Relaxed structures: AlSb

In AlSb, one Al atom in 27 was replaced by Ge, Hg or Pb. All runs used one cell of 54 atoms, in which the atoms and the lattice relaxed.

Ge substituting for Al in AlSb (F-43m), 1 in 27, spin-polarized, relaxed in r2SCAN:
{"group": "F-43m", "cell": {"a": 18.552}, "sites": [["Al", "16e", 0.1667, 0.1667, 0.6667], ["Al", "16e", 0.1667, 0.1667, 0.3333], ["Al", "24f", 0, 0, 0.3334], ["Al", "48h", 0.0003, 0.1669, 0.8331], ["Ge", "4a", 0, 0, 0], ["Sb", "4d", 0.25, 0.25, 0.75], ["Sb", "16e", 0.0834, 0.0834, 0.4166], ["Sb", "16e", 0.085, 0.085, 0.085], ["Sb", "24g", 0.0834, 0.25, 0.25], ["Sb", "48h", 0.0833, 0.0833, 0.7499]]}

Ge substituting for Al in AlSb (F-43m), 1 in 27, spin-polarized, relaxed in PBEsol:
{"group": "F-43m", "cell": {"a": 18.491}, "sites": [["Al", "16e", 0.1667, 0.1667, 0.6667], ["Al", "16e", 0.1667, 0.1667, 0.3333], ["Al", "24f", 0, 0, 0.3334], ["Al", "48h", 0.0004, 0.1669, 0.8331], ["Ge", "4a", 0, 0, 0], ["Sb", "4d", 0.25, 0.25, 0.75], ["Sb", "16e", 0.0834, 0.0834, 0.4166], ["Sb", "16e", 0.0848, 0.0848, 0.0848], ["Sb", "24g", 0.0834, 0.25, 0.25], ["Sb", "48h", 0.0833, 0.0833, 0.7499]]}

Ge substituting for Al in AlSb (F-43m), 1 in 27, spin-polarized, relaxed in r2SCAN+rVV10:
{"group": "F-43m", "cell": {"a": 18.491}, "sites": [["Al", "16e", 0.1667, 0.1667, 0.6667], ["Al", "16e", 0.1667, 0.1667, 0.3333], ["Al", "24f", 0, 0, 0.3334], ["Al", "48h", 0.0004, 0.1669, 0.8331], ["Ge", "4a", 0, 0, 0], ["Sb", "4d", 0.25, 0.25, 0.75], ["Sb", "16e", 0.0834, 0.0834, 0.4166], ["Sb", "16e", 0.0849, 0.0849, 0.0849], ["Sb", "24g", 0.0834, 0.25, 0.25], ["Sb", "48h", 0.0833, 0.0833, 0.7499]]}

Hg substituting for Al in AlSb (F-43m), 1 in 27, relaxed in r2SCAN:
{"group": "F-43m", "cell": {"a": 18.563}, "sites": [["Al", "16e", 0.1666, 0.1666, 0.6666], ["Al", "16e", 0.1666, 0.1666, 0.3334], ["Al", "24f", 0, 0, 0.3332], ["Al", "48h", 0.0004, 0.1669, 0.1669], ["Hg", "4a", 0, 0, 0], ["Sb", "4d", 0.25, 0.25, 0.75], ["Sb", "16e", 0.0833, 0.0833, 0.4167], ["Sb", "16e", 0.0862, 0.0862, 0.0862], ["Sb", "24g", 0.0834, 0.25, 0.25], ["Sb", "48h", 0.0833, 0.0833, 0.7502]]}

Hg substituting for Al in AlSb (F-43m), 1 in 27, relaxed in PBEsol:
{"group": "F-43m", "cell": {"a": 18.5}, "sites": [["Al", "16e", 0.1666, 0.1666, 0.6666], ["Al", "16e", 0.1667, 0.1667, 0.3333], ["Al", "24f", 0, 0, 0.3332], ["Al", "48h", 0.0004, 0.1669, 0.1669], ["Hg", "4a", 0, 0, 0], ["Sb", "4d", 0.25, 0.25, 0.75], ["Sb", "16e", 0.0833, 0.0833, 0.4167], ["Sb", "16e", 0.0859, 0.0859, 0.0859], ["Sb", "24g", 0.0834, 0.25, 0.25], ["Sb", "48h", 0.0833, 0.0833, 0.7502]]}

Hg substituting for Al in AlSb (F-43m), 1 in 27, relaxed in r2SCAN+rVV10:
{"group": "F-43m", "cell": {"a": 18.502}, "sites": [["Al", "16e", 0.1666, 0.1666, 0.6666], ["Al", "16e", 0.1667, 0.1667, 0.3333], ["Al", "24f", 0, 0, 0.3332], ["Al", "48h", 0.0003, 0.1669, 0.1669], ["Hg", "4a", 0, 0, 0], ["Sb", "4d", 0.25, 0.25, 0.75], ["Sb", "16e", 0.0833, 0.0833, 0.4167], ["Sb", "16e", 0.0861, 0.0861, 0.0861], ["Sb", "24g", 0.0833, 0.25, 0.25], ["Sb", "48h", 0.0833, 0.0833, 0.7502]]}

Pb substituting for Al in AlSb (F-43m), 1 in 27, spin-polarized, relaxed in r2SCAN:
{"group": "F-43m", "cell": {"a": 18.613}, "sites": [["Al", "16e", 0.1666, 0.1666, 0.3334], ["Al", "16e", 0.1666, 0.1666, 0.6666], ["Al", "24f", 0, 0, 0.3334], ["Al", "48h", 0.0004, 0.1681, 0.8319], ["Pb", "4a", 0, 0, 0], ["Sb", "4d", 0.25, 0.25, 0.75], ["Sb", "16e", 0.0833, 0.0833, 0.4167], ["Sb", "16e", 0.0908, 0.0908, 0.0908], ["Sb", "24g", 0.0835, 0.25, 0.25], ["Sb", "48h", 0.0833, 0.0833, 0.7499]]}

Pb substituting for Al in AlSb (F-43m), 1 in 27, spin-polarized, relaxed in PBEsol:
{"group": "F-43m", "cell": {"a": 18.55}, "sites": [["Al", "16e", 0.1666, 0.1666, 0.3334], ["Al", "16e", 0.1667, 0.1667, 0.6667], ["Al", "24f", 0, 0, 0.3335], ["Al", "48h", 0.0006, 0.1681, 0.8319], ["Pb", "4a", 0, 0, 0], ["Sb", "4d", 0.25, 0.25, 0.75], ["Sb", "16e", 0.0834, 0.0834, 0.4166], ["Sb", "16e", 0.0907, 0.0907, 0.0907], ["Sb", "24g", 0.0835, 0.25, 0.25], ["Sb", "48h", 0.0833, 0.0833, 0.7499]]}

Pb substituting for Al in AlSb (F-43m), 1 in 27, spin-polarized, relaxed in r2SCAN+rVV10:
{"group": "F-43m", "cell": {"a": 18.551}, "sites": [["Al", "16e", 0.1666, 0.1666, 0.3334], ["Al", "16e", 0.1666, 0.1666, 0.6666], ["Al", "24f", 0, 0, 0.3334], ["Al", "48h", 0.0005, 0.168, 0.832], ["Pb", "4a", 0, 0, 0], ["Sb", "4d", 0.25, 0.25, 0.75], ["Sb", "16e", 0.0833, 0.0833, 0.4167], ["Sb", "16e", 0.0908, 0.0908, 0.0908], ["Sb", "24g", 0.0835, 0.25, 0.25], ["Sb", "48h", 0.0833, 0.0833, 0.7499]]}
